Relaxed structures: Sc2HfZr4Ti

One point defect at a time was put into Sc2HfZr4Ti: Ti-on-Sc antisite (next to 4 Ti and 8 Zr); Sc vacancy (next to 4 Hf and 8 Zr); O interstitial. The perfect cell has 32 atoms. Its lattice was held, and the atoms relaxed.

Sc2HfZr4Ti (P4/mmm), relaxed in r2SCAN+D3(BJ)-ATM:
{"group": "P4/mmm", "cell": {"a": 4.486, "c": 8.833}, "sites": [["Hf", "1b", 0, 0, 0.5], ["Sc", "1a", 0, 0, 0], ["Sc", "1d", 0.5, 0.5, 0.5], ["Ti", "1c", 0.5, 0.5, 0], ["Zr", "4i", 0, 0.5, 0.2456]]}

A neutral Ti-on-Sc antisite (next to 4 Ti and 8 Zr) in Sc2HfZr4Ti (P4/mmm), 32-atom cell, relaxed in r2SCAN:
{"group": "I4/mmm", "cell": {"a": 9.012, "c": 17.756}, "sites": [["Hf", "4d", 0, 0.5, 0.25], ["Hf", "4e", 0, 0, 0.2511], ["Sc", "2b", 0, 0, 0.5], ["Sc", "4c", 0, 0.5, 0], ["Sc", "8f", 0.25, 0.25, 0.25], ["Ti", "2a", 0, 0, 0], ["Ti", "8h", 0.2402, 0.2402, 0], ["Zr", "16n", 0, 0.2465, 0.1204], ["Zr", "16n", 0, 0.2491, 0.3769]]}

A neutral Ti-on-Sc antisite (next to 4 Ti and 8 Zr) in Sc2HfZr4Ti (P4/mmm), 32-atom cell, relaxed in PBEsol:
{"group": "I4/mmm", "cell": {"a": 8.864, "c": 17.501}, "sites": [["Hf", "4d", 0, 0.5, 0.25], ["Hf", "4e", 0, 0, 0.2508], ["Sc", "2b", 0, 0, 0.5], ["Sc", "4c", 0, 0.5, 0], ["Sc", "8f", 0.25, 0.25, 0.25], ["Ti", "2a", 0, 0, 0], ["Ti", "8h", 0.2419, 0.2419, 0], ["Zr", "16n", 0, 0.2465, 0.1207], ["Zr", "16n", 0, 0.2497, 0.3769]]}

A neutral Ti-on-Sc antisite (next to 4 Ti and 8 Zr) in Sc2HfZr4Ti (P4/mmm), 32-atom cell, relaxed in r2SCAN+D3(BJ)-ATM:
{"group": "I4/mmm", "cell": {"a": 8.973, "c": 17.666}, "sites": [["Hf", "4d", 0, 0.5, 0.25], ["Hf", "4e", 0, 0, 0.2511], ["Sc", "2b", 0, 0, 0.5], ["Sc", "4c", 0, 0.5, 0], ["Sc", "8f", 0.25, 0.25, 0.25], ["Ti", "2a", 0, 0, 0], ["Ti", "8h", 0.2405, 0.2405, 0], ["Zr", "16n", 0, 0.2466, 0.1205], ["Zr", "16n", 0, 0.2491, 0.377]]}

A neutral Sc vacancy (next to 4 Hf and 8 Zr) in Sc2HfZr4Ti (P4/mmm), 32-atom cell, relaxed in r2SCAN:
{"group": "I4/mmm", "cell": {"a": 9.012, "c": 17.756}, "sites": [["Hf", "8h", 0.2487, 0.2487, 0], ["Sc", "2a", 0, 0, 0], ["Sc", "4c", 0, 0.5, 0], ["Sc", "8f", 0.25, 0.25, 0.25], ["Ti", "4d", 0, 0.5, 0.25], ["Ti", "4e", 0, 0, 0.2476], ["Zr", "16n", 0, 0.2498, 0.3731], ["Zr", "16n", 0, 0.2535, 0.1262]]}

A neutral Sc vacancy (next to 4 Hf and 8 Zr) in Sc2HfZr4Ti (P4/mmm), 32-atom cell, relaxed in PBEsol:
{"group": "I4/mmm", "cell": {"a": 8.864, "c": 17.501}, "sites": [["Hf", "8h", 0.2491, 0.2491, 0.5], ["Sc", "2a", 0, 0, 0], ["Sc", "4c", 0, 0.5, 0], ["Sc", "8f", 0.25, 0.25, 0.25], ["Ti", "4d", 0, 0.5, 0.25], ["Ti", "4e", 0, 0, 0.2479], ["Zr", "16n", 0, 0.2481, 0.3737], ["Zr", "16n", 0, 0.2521, 0.1265]]}

A neutral Sc vacancy (next to 4 Hf and 8 Zr) in Sc2HfZr4Ti (P4/mmm), 32-atom cell, relaxed in r2SCAN+D3(BJ)-ATM:
{"group": "I4/mmm", "cell": {"a": 8.973, "c": 17.666}, "sites": [["Hf", "8h", 0.2492, 0.2492, 0], ["Sc", "2a", 0, 0, 0], ["Sc", "4c", 0, 0.5, 0], ["Sc", "8f", 0.25, 0.25, 0.25], ["Ti", "4d", 0, 0.5, 0.25], ["Ti", "4e", 0, 0, 0.2477], ["Zr", "16n", 0, 0.2491, 0.3734], ["Zr", "16n", 0, 0.2532, 0.1263]]}

A neutral O interstitial in Sc2HfZr4Ti (P4/mmm), 32-atom cell, relaxed in r2SCAN:
{"group": "Immm", "cell": {"a": 9.012, "b": 9.012, "c": 17.756}, "sites": [["Hf", "4e", 0.243, 0, 0], ["Hf", "4f", 0.2486, 0, 0.5], ["O", "2d", 0, 0.5, 0], ["Sc", "4g", 0, 0.2552, 0], ["Sc", "4h", 0, 0.2483, 0.5], ["Sc", "8m", 0.25, 0.5, 0.2493], ["Ti", "8l", 0, 0.2598, 0.2497], ["Zr", "4i", 0, 0, 0.1224], ["Zr", "4i", 0, 0, 0.3779], ["Zr", "4j", 0, 0.5, 0.1285], ["Zr", "4j", 0, 0.5, 0.3715], ["Zr", "16o", 0.2463, 0.2532, 0.37]]}

A neutral O interstitial in Sc2HfZr4Ti (P4/mmm), 32-atom cell, relaxed in PBEsol:
{"group": "Immm", "cell": {"a": 8.864, "b": 8.864, "c": 17.501}, "sites": [["Hf", "4e", 0.2466, 0, 0], ["Hf", "4f", 0.2481, 0, 0.5], ["O", "2d", 0, 0.5, 0], ["Sc", "4g", 0, 0.2539, 0], ["Sc", "4h", 0, 0.2499, 0.5], ["Sc", "8m", 0.2493, 0, 0.2502], ["Ti", "8l", 0, 0.2533, 0.2498], ["Zr", "4i", 0, 0, 0.1245], ["Zr", "4i", 0, 0, 0.3755], ["Zr", "4j", 0, 0.5, 0.1287], ["Zr", "4j", 0, 0.5, 0.3723], ["Zr", "16o", 0.2469, 0.2524, 0.371]]}

A neutral O interstitial in Sc2HfZr4Ti (P4/mmm), 32-atom cell, relaxed in r2SCAN+D3(BJ)-ATM:
{"group": "Immm", "cell": {"a": 8.973, "b": 8.973, "c": 17.666}, "sites": [["Hf", "4e", 0.2437, 0, 0], ["Hf", "4f", 0.2484, 0, 0.5], ["O", "2d", 0, 0.5, 0], ["Sc", "4g", 0, 0.2549, 0], ["Sc", "4h", 0, 0.2487, 0.5], ["Sc", "8m", 0.2498, 0, 0.2507], ["Ti", "8l", 0, 0.2585, 0.2497], ["Zr", "4i", 0, 0, 0.1227], ["Zr", "4i", 0, 0, 0.3775], ["Zr", "4j", 0, 0.5, 0.1287], ["Zr", "4j", 0, 0.5, 0.3718], ["Zr", "16o", 0.2464, 0.2531, 0.3701]]}
